Relaxed structures: HfCoSi

The amount of Al in HfCoSi was varied, by putting it in place of one Co atom in cells of 24 and 12 atoms. In each cell the atoms and the lattice relaxed.

Al substituting for Co in HfCoSi (Pnma), 12.5% Al, relaxed in r2SCAN:
24
Lattice="-6.3877 3.7988 0.0382 6.3877 3.7988 -0.0382 0.0424 3.7988 -7.1423" pbc="T T T"
Al -2.172 8.547 -6.664
Co 4.171 8.547 -6.723
Si 1.829 8.547 -6.416
Si 1.746 4.748 -6.309
Hf -0.048 6.652 -5.762
Hf -0.048 10.443 -5.762
Hf -3.281 6.609 -4.856
Hf 3.107 6.687 -4.895
Si -1.391 4.748 -4.35
Si -1.381 8.547 -4.216
Co 0.955 8.547 -4.058
Co 0.904 4.748 -4.014
Co -0.874 2.857 -3.101
Co -0.874 6.64 -3.101
Si 1.414 2.853 -2.797
Si 1.414 6.644 -2.797
Hf -3.116 4.748 -2.261
Hf 3.229 4.748 -2.243
Hf 0.135 0.95 -1.374
Hf 0.055 4.748 -1.382
Si -1.755 2.784 -0.876
Si -1.755 6.713 -0.876
Co 2.316 2.829 -0.457
Co -4.072 2.869 -0.419

Al substituting for Co in HfCoSi (Pnma), 12.5% Al, relaxed in PBEsol:
24
Lattice="-6.3547 3.7827 0.0387 6.3547 3.7827 -0.0387 0.0429 3.7827 -7.1236" pbc="T T T"
Co 4.153 8.511 -6.702
Al -2.159 8.511 -6.646
Si 1.817 8.511 -6.39
Si 1.735 4.728 -6.283
Hf -0.051 6.622 -5.756
Hf -0.051 10.4 -5.756
Hf 3.086 6.656 -4.876
Hf -3.268 6.584 -4.837
Si -1.383 4.728 -4.352
Si -1.367 8.511 -4.209
Co 0.909 4.728 -4.002
Co 0.966 8.511 -4.046
Co -0.879 2.849 -3.097
Co -0.879 6.607 -3.097
Si 1.406 2.84 -2.778
Si 1.406 6.617 -2.778
Hf -3.091 4.728 -2.263
Hf 3.216 4.728 -2.245
Hf 0.141 0.946 -1.36
Hf 0.06 4.728 -1.37
Si -1.744 2.769 -0.881
Si -1.744 6.688 -0.881
Co 2.296 2.816 -0.458
Co -4.059 2.858 -0.419

Al substituting for Co in HfCoSi (Pnma), 12.5% Al, relaxed in HSE06:
24
Lattice="-6.4111 3.7976 0.0416 6.4111 3.7976 -0.0416 0.0465 3.7976 -7.1189" pbc="T T T"
Co 4.169 8.545 -6.722
Al -2.177 8.545 -6.643
Si 1.846 8.545 -6.404
Si 1.751 4.747 -6.307
Hf -0.032 6.641 -5.714
Hf -0.032 10.449 -5.714
Hf 3.129 6.685 -4.882
Hf -3.282 6.607 -4.84
Si -1.412 4.747 -4.312
Si -1.401 8.545 -4.179
Co 0.866 4.747 -3.997
Co 0.909 8.545 -4.049
Co -0.84 2.851 -3.088
Co -0.84 6.643 -3.088
Si 1.434 2.849 -2.811
Si 1.434 6.645 -2.811
Hf -3.145 4.747 -2.244
Hf 3.228 4.747 -2.227
Hf 0.132 0.949 -1.395
Hf 0.054 4.747 -1.409
Si -1.761 2.781 -0.867
Si -1.761 6.713 -0.867
Co 2.351 2.838 -0.449
Co -4.06 2.859 -0.407

Al substituting for Co in HfCoSi (Pnma), 25% Al, relaxed in r2SCAN:
12
Lattice="0 -3.8031 0 -6.4006 0 0.0871 0.0976 0 -7.2461" pbc="T T T"
Al -2.176 -2.852 -6.78
Si -4.656 -2.852 -6.32
Hf -0.033 -0.951 -5.862
Hf -3.307 -0.951 -4.846
Si -1.335 -2.852 -4.31
Co -5.439 -2.852 -3.987
Co -0.84 -0.951 -3.185
Si -4.96 -0.951 -2.728
Hf -3.108 -2.852 -2.301
Hf -6.263 -2.852 -1.292
Si -1.697 -0.951 -1.018
Co -4.004 -0.951 -0.327

Al substituting for Co in HfCoSi (Pnma), 25% Al, relaxed in PBEsol:
12
Lattice="0 -3.7874 0 -6.3688 0 0.0862 0.0964 0 -7.2252" pbc="T T T"
Al -2.163 -2.841 -6.757
Si -4.635 -2.841 -6.295
Hf -0.036 -0.947 -5.849
Hf -3.293 -0.947 -4.828
Si -1.327 -2.841 -4.304
Co -5.4 -2.841 -3.975
Co -0.84 -0.947 -3.178
Si -4.935 -0.947 -2.708
Hf -3.089 -2.841 -2.301
Hf -6.227 -2.841 -1.282
Si -1.69 -0.947 -1.021
Co -3.998 -0.947 -0.337

Al substituting for Co in HfCoSi (Pnma), 25% Al, relaxed in HSE06:
12
Lattice="0 -3.8028 0 -6.4164 0 0.1005 0.1132 0 -7.2336" pbc="T T T"
Al -2.182 -2.852 -6.776
Si -4.672 -2.852 -6.296
Hf -0.014 -0.951 -5.841
Hf -3.313 -0.951 -4.83
Si -1.333 -2.852 -4.292
Co -5.475 -2.852 -3.964
Co -0.819 -0.951 -3.192
Si -4.966 -0.951 -2.728
Hf -3.114 -2.852 -2.295
Hf -6.272 -2.852 -1.292
Si -1.69 -0.951 -1.029
Co -3.968 -0.951 -0.263
